Relaxed structures: LaAu2Zn2

In LaAu2Zn2, one Zn atom in 10 was replaced by Mg or In. All runs used one cell of 25 atoms, in which the atoms and the lattice relaxed.

LaAu2Zn2 (I4/mmm), relaxed in PBEsol:
{"group": "I4/mmm", "cell": {"a": 4.096, "c": 12.083}, "sites": [["Au", "4e", 0, 0, 0.3853], ["La", "2a", 0, 0, 0], ["Zn", "4d", 0, 0.5, 0.25]]}

LaAu2Zn2 (I4/mmm), relaxed in r2SCAN+SOC:
{"group": "I4/mmm", "cell": {"a": 4.157, "c": 11.989}, "sites": [["Au", "4e", 0, 0, 0.3833], ["La", "2a", 0, 0, 0], ["Zn", "4d", 0, 0.5, 0.25]]}

LaAu2Zn2 (I4/mmm), relaxed in HSE06:
{"group": "I4/mmm", "cell": {"a": 4.143, "c": 12.348}, "sites": [["Au", "4e", 0, 0, 0.3858], ["La", "2a", 0, 0, 0], ["Zn", "4d", 0, 0.5, 0.25]]}

LaAu2Zn2 (I4/mmm), relaxed in HSE12s:
{"group": "I4/mmm", "cell": {"a": 4.159, "c": 12.337}, "sites": [["Au", "4e", 0, 0, 0.3856], ["La", "2a", 0, 0, 0], ["Zn", "4d", 0, 0.5, 0.25]]}

Mg substituting for Zn in LaAu2Zn2 (I4/mmm), 1 in 10, relaxed in r2SCAN:
{"group": "I-4", "cell": {"a": 9.288, "c": 12.191}, "sites": [["Au", "4f", 0, 0.5, 0.134], ["Au", "8g", 0.0991, 0.201, 0.633], ["Au", "8g", 0.1006, 0.2031, 0.8646], ["La", "2d", 0, 0.5, 0.75], ["La", "8g", 0.0988, 0.2006, 0.2529], ["Mg", "2a", 0, 0, 0], ["Zn", "2b", 0, 0, 0.5], ["Zn", "8g", 0.1006, 0.6987, 0.0004], ["Zn", "8g", 0.1009, 0.6995, 0.499]]}

Mg substituting for Zn in LaAu2Zn2 (I4/mmm), 1 in 10, relaxed in PBEsol:
{"group": "I-4", "cell": {"a": 9.157, "c": 12.195}, "sites": [["Au", "4f", 0, 0.5, 0.1361], ["Au", "8g", 0.0984, 0.2007, 0.6355], ["Au", "8g", 0.1013, 0.2043, 0.8632], ["La", "2d", 0, 0.5, 0.75], ["La", "8g", 0.0988, 0.2006, 0.2522], ["Mg", "2a", 0, 0, 0], ["Zn", "2b", 0, 0, 0.5], ["Zn", "8g", 0.1006, 0.7001, 0.4984], ["Zn", "8g", 0.1012, 0.6975, 0.0003]]}

Mg substituting for Zn in LaAu2Zn2 (I4/mmm), 1 in 10, relaxed in r2SCAN+SOC:
{"group": "I-4", "cell": {"a": 9.29, "c": 12.104}, "sites": [["Au", "4f", 0, 0.5, 0.1338], ["Au", "8g", 0.0992, 0.2012, 0.6327], ["Au", "8g", 0.1006, 0.2031, 0.8644], ["La", "2d", 0, 0.5, 0.75], ["La", "8g", 0.0988, 0.2007, 0.2531], ["Mg", "2a", 0, 0, 0], ["Zn", "2b", 0, 0, 0.5], ["Zn", "8g", 0.1004, 0.6991, 0.0005], ["Zn", "8g", 0.101, 0.6993, 0.499]]}

Mg substituting for Zn in LaAu2Zn2 (I4/mmm), 1 in 10, relaxed in HSE06:
{"group": "I-4", "cell": {"a": 9.274, "c": 12.42}, "sites": [["Au", "4f", 0, 0.5, 0.1364], ["Au", "8g", 0.0985, 0.2005, 0.6361], ["Au", "8g", 0.1009, 0.2033, 0.8634], ["La", "2d", 0, 0.5, 0.75], ["La", "8g", 0.0991, 0.2006, 0.2517], ["Mg", "2a", 0, 0, 0], ["Zn", "2b", 0, 0, 0.5], ["Zn", "8g", 0.1006, 0.7003, 0.4988], ["Zn", "8g", 0.1014, 0.6972, 0.0002]]}

Mg substituting for Zn in LaAu2Zn2 (I4/mmm), 1 in 10, relaxed in HSE12s:
{"group": "I-4", "cell": {"a": 9.307, "c": 12.414}, "sites": [["Au", "4f", 0, 0.5, 0.1361], ["Au", "8g", 0.0987, 0.2004, 0.6357], ["Au", "8g", 0.1008, 0.2029, 0.8635], ["La", "2d", 0, 0.5, 0.75], ["La", "8g", 0.0992, 0.2006, 0.2519], ["Mg", "2a", 0, 0, 0], ["Zn", "2b", 0, 0, 0.5], ["Zn", "8g", 0.1007, 0.7001, 0.4989], ["Zn", "8g", 0.1012, 0.6973, 0.0002]]}

In substituting for Zn in LaAu2Zn2 (I4/mmm), 1 in 10, relaxed in r2SCAN:
{"group": "I-4", "cell": {"a": 9.339, "c": 12.144}, "sites": [["Au", "4f", 0, 0.5, 0.1341], ["Au", "8g", 0.1007, 0.1972, 0.6347], ["Au", "8g", 0.1058, 0.2132, 0.8652], ["In", "2a", 0, 0, 0], ["La", "2d", 0, 0.5, 0.75], ["La", "8g", 0.0982, 0.1991, 0.2483], ["Zn", "2b", 0, 0, 0.5], ["Zn", "8g", 0.0947, 0.7025, 0.4983], ["Zn", "8g", 0.103, 0.6953, 0.0002]]}

In substituting for Zn in LaAu2Zn2 (I4/mmm), 1 in 10, relaxed in PBEsol:
{"group": "I-4", "cell": {"a": 9.197, "c": 12.165}, "sites": [["Au", "4f", 0, 0.5, 0.1361], ["Au", "8g", 0.098, 0.1973, 0.6376], ["Au", "8g", 0.1074, 0.2134, 0.8642], ["In", "2a", 0, 0, 0], ["La", "2d", 0, 0.5, 0.75], ["La", "8g", 0.0978, 0.199, 0.2463], ["Zn", "2b", 0, 0, 0.5], ["Zn", "8g", 0.0953, 0.704, 0.497], ["Zn", "8g", 0.1034, 0.6937, 0.9993]]}

In substituting for Zn in LaAu2Zn2 (I4/mmm), 1 in 10, relaxed in r2SCAN+SOC:
{"group": "I-4", "cell": {"a": 9.355, "c": 12.024}, "sites": [["Au", "4f", 0, 0.5, 0.1338], ["Au", "8g", 0.1014, 0.1973, 0.634], ["Au", "8g", 0.1055, 0.2127, 0.8653], ["In", "2a", 0, 0, 0], ["La", "2d", 0, 0.5, 0.75], ["La", "8g", 0.0984, 0.1991, 0.2489], ["Zn", "2b", 0, 0, 0.5], ["Zn", "8g", 0.0946, 0.7021, 0.4988], ["Zn", "8g", 0.1025, 0.6959, 0.0003]]}

In substituting for Zn in LaAu2Zn2 (I4/mmm), 1 in 10, relaxed in HSE06:
{"group": "I-4", "cell": {"a": 9.315, "c": 12.385}, "sites": [["Au", "4f", 0, 0.5, 0.1364], ["Au", "8g", 0.0993, 0.198, 0.6369], ["Au", "8g", 0.1059, 0.2112, 0.8631], ["In", "2a", 0, 0, 0], ["La", "2d", 0, 0.5, 0.75], ["La", "8g", 0.0981, 0.1987, 0.2476], ["Zn", "2b", 0, 0, 0.5], ["Zn", "8g", 0.0967, 0.7027, 0.4982], ["Zn", "8g", 0.1025, 0.6946, 0.9999]]}

In substituting for Zn in LaAu2Zn2 (I4/mmm), 1 in 10, relaxed in HSE12s:
{"group": "I-4", "cell": {"a": 9.348, "c": 12.377}, "sites": [["Au", "4f", 0, 0.5, 0.1362], ["Au", "8g", 0.0998, 0.1982, 0.6364], ["Au", "8g", 0.1054, 0.2106, 0.863], ["In", "2a", 0, 0, 0], ["La", "2d", 0, 0.5, 0.75], ["La", "8g", 0.0982, 0.1987, 0.248], ["Zn", "2b", 0, 0, 0.5], ["Zn", "8g", 0.0969, 0.7022, 0.4985], ["Zn", "8g", 0.1022, 0.6951, 0]]}
